Relaxed structures: HfTiSi4

One point defect at a time was put into HfTiSi4: Ti-on-Si antisite (site 4 of 4); Ti vacancy; Ti-on-Hf antisite. The perfect cell has 30 atoms. Its lattice was held, and the atoms relaxed.

HfTiSi4 (Amm2), relaxed in PBEsol (VASP):
{"group": "Amm2", "cell": {"a": 3.599, "b": 3.583, "c": 13.884}, "sites": [["Hf", "2a", 0, 0, 0.1052], ["Si", "2a", 0, 0, 0.4355], ["Si", "2a", 0, 0, 0.7558], ["Si", "2b", 0.5, 0, 0.2558], ["Si", "2b", 0.5, 0, 0.55], ["Ti", "2b", 0.5, 0, 0.8976]]}

A neutral Ti-on-Si antisite (site 4 of 4) in HfTiSi4 (Amm2), 30-atom cell, relaxed in PBEsol (VASP):
30
Lattice="3.5988 -7.166 0 -3.5988 -1.7915 -6.942 3.5988 1.7915 -6.942" pbc="T T T"
Ti 1.799 -3.583 -12.468
Ti 0 0 -10.615
Si 1.78 -5.366 -10.481
Si 0.005 -3.585 -10.506
Si 3.594 -3.581 -10.506
Si 1.819 -1.8 -10.481
Hf -0.022 -5.362 -8.389
Hf 3.606 -5.33 -8.368
Hf -0.007 -1.836 -8.368
Hf 3.621 -1.804 -8.389
Si 1.795 -7.16 -7.692
Si 1.799 -3.583 -7.657
Si 1.804 -0.006 -7.692
Si -1.838 -3.586 -7.589
Si 5.437 -3.58 -7.589
Si 0.019 -3.594 -6.064
Si 3.58 -3.572 -6.064
Si 0 0 -6.082
Si 0.013 -7.215 -5.959
Si 3.586 0.049 -5.959
Ti 5.314 -5.384 -5.56
Ti -1.715 -1.782 -5.56
Ti 1.798 -5.368 -5.535
Ti 1.801 -1.798 -5.535
Si 1.799 -3.583 -3.552
Si 1.812 -7.159 -3.538
Si 3.576 -5.382 -3.545
Si 0.023 -1.784 -3.545
Si 1.786 -0.007 -3.538
Hf 0 0 -1.435

A neutral Ti vacancy in HfTiSi4 (Amm2), 30-atom cell, relaxed in PBEsol (VASP):
29
Lattice="3.5988 -7.166 0 -3.5988 -1.7915 -6.942 3.5988 1.7915 -6.942" pbc="T T T"
Ti 1.799 -3.578 -12.488
Si 0.027 0.005 -10.586
Si 1.796 -5.378 -10.493
Si 0.002 -3.591 -10.501
Si 3.599 -3.583 -10.503
Si 1.802 -1.778 -10.547
Hf 0 -5.375 -8.397
Hf 3.607 -5.378 -8.409
Hf 0.022 -1.78 -8.413
Hf 3.591 -1.788 -8.409
Si 1.794 -7.199 -7.598
Si 1.778 -3.589 -7.619
Si 5.419 -3.577 -7.619
Si -1.794 -3.55 -7.598
Si 1.799 0 -7.554
Si 3.599 -3.583 -6.078
Si 0.057 -7.271 -5.982
Si -0.057 -3.478 -5.982
Si -0.074 -0.123 -5.981
Si 3.673 0.123 -5.981
Ti 1.8 -5.38 -5.546
Ti 5.385 -5.379 -5.542
Ti 1.813 -1.787 -5.542
Si 1.797 -7.179 -3.605
Si 3.597 -5.366 -3.559
Si 1.803 -3.58 -3.551
Si -0.027 -1.797 -3.644
Si 1.799 0 -3.541
Hf -0.022 -0.011 -1.471

A neutral Ti-on-Hf antisite in HfTiSi4 (Amm2), 30-atom cell, relaxed in PBEsol (VASP):
30
Lattice="3.5988 -7.166 0 -3.5988 -1.7915 -6.942 3.5988 1.7915 -6.942" pbc="T T T"
Ti 1.801 -3.573 -12.456
Si 1.799 -5.375 -10.494
Si 0.006 -3.563 -10.458
Si 3.598 -3.575 -10.491
Si 1.783 -1.789 -10.458
Si -0.006 -0.02 -10.458
Hf 0.013 -5.383 -8.393
Hf 3.586 -5.366 -8.393
Ti 0 -1.792 -8.425
Hf 3.618 -1.781 -8.397
Si 1.824 -7.214 -7.665
Si -1.764 -3.542 -7.67
Si 1.775 -3.535 -7.665
Si 1.764 -0.041 -7.67
Si 5.398 -3.583 -7.629
Si 0.008 -7.172 -6.056
Si 0.003 -3.564 -6.057
Si 3.591 -3.577 -6.056
Si -0.003 -0.019 -6.057
Si 3.599 0 -6.089
Ti 1.799 -5.375 -5.527
Ti 5.397 -5.385 -5.514
Ti -1.806 -1.798 -5.511
Ti 1.806 -1.785 -5.511
Si 1.791 -7.168 -3.548
Si 3.599 -5.382 -3.549
Si 1.808 -3.581 -3.548
Si 0 -1.792 -3.548
Si 1.816 -0.003 -3.516
Hf -0.02 -0.011 -1.455
